Relaxed structures: ScCu3In2O6

In ScCu3In2O6, every In atom was replaced by Al or Ga. Each began in the structure of ScCu3In2O6, and the atoms and the lattice relaxed within its symmetry.

ScCu3Ga2O6 (C2/m), held on the lattice of ScCu3In2O6, relaxed in PBEsol:
{"group": "C2/m", "cell": {"a": 5.68, "b": 9.841, "c": 6.022, "beta": 108.28}, "sites": [["Cu", "2b", 0, 0.5, 0], ["Cu", "4g", 0, 0.1753, 0], ["Ga", "4h", 0, 0.3331, 0.5], ["O", "4i", 0.0969, 0.5, 0.3274], ["O", "8j", 0.1146, 0.1736, 0.327], ["Sc", "2c", 0, 0, 0.5]]}
